Computed properties of K3LuNb2O8 (P-3m1)

K3LuNb2O8 was modelled from K3LuV2O8 (P-3m1) by replacing V by Nb.

How was it computed?
The geometry is from r2SCAN (our DFT code, 500 eV cutoff) under symmetry constraints. Single-point runs followed with the hybrid HSE06 (our DFT code). Values from PBEsol (our DFT code) follow a separate relaxation.

Computing times, on virtual CPUs of a shared AMD EPYC server
Method | k-points | One run
r2SCAN (our DFT code) | 5×5×4 | 34 s on 1 CPU
PBEsol (our DFT code) | 5×5×4 | 23 s on 1 CPU
TASK (GPAW) | 5×5×4 | not given
r2SCAN+D3(BJ)-ATM (our DFT code) | 5×5×4 | 21 s on 1 CPU
HSE06 (our DFT code) | 3×3×2 | 52 s on 1 CPU
DD-r2SCANH (our DFT code) | 3×3×2 | 81 s on 1 CPU
HSE06+BSE (VASP) | 4×4×3 | not given
One run is the wall time to compute the 14-atom cell from scratch, at fixed geometry with those k-points, plus any analysis of its bands, orbitals and charges, which differs between methods. One run of DD-r2SCANH (our DFT code) leaves out the run for its permittivity. The time of a method with +BSE in its name includes its semilocal bands and screening, but not the run whose gap it borrows.

Where are the atoms?
The crystal is trigonal (P-3m1). Its primitive cell in POSCAR format:
K3LuNb2O8
1.0
6.045 0 0
-3.0225 5.2351 0
0 0 7.5697
O K Nb Lu
8 3 2 1
Direct
0.3333 0.6667 0.007
0.6667 0.3333 0.993
0.1682 0.8318 0.6763
0.8318 0.1682 0.3237
0.1682 0.3364 0.6763
0.8318 0.6636 0.3237
0.6636 0.8318 0.6763
0.3364 0.1682 0.3237
0 0 0
0.3333 0.6667 0.3356
0.6667 0.3333 0.6644
0.3333 0.6667 0.7704
0.6667 0.3333 0.2296
0 0 0.5

Lu has 6 O at 2.21 Å; Nb has 4 O at 1.79 to 1.87 Å.

What does the calculation predict?
Property | Method and value
Band gap (eV) | r2SCAN gives 4.93, HSE06 gives 6.01, PBEsol gives 4.39
Formation energy (eV/atom) | r2SCAN gives −2.837, PBEsol gives −2.640
Volume per atom (Å³) | r2SCAN gives 17.11, PBEsol gives 17.00
Bulk modulus (GPa) | PBEsol gives 44
Harmonic-mean electron mass (m_e) | r2SCAN gives 1.061, PBEsol gives 1.009
Long-wavelength refractive index | r2SCAN gives 1.76, PBEsol gives 1.82

In r2SCAN the gap is nearly direct; the valence edge is mainly O p; the conduction edge is mainly Nb d and Lu d. The hybrid DD-r2SCANH in our DFT code disagrees on the band gap, giving 7.78 eV.

What is known of its stability?
At 0 K, r2SCAN finds a vibration that is very soft or unstable.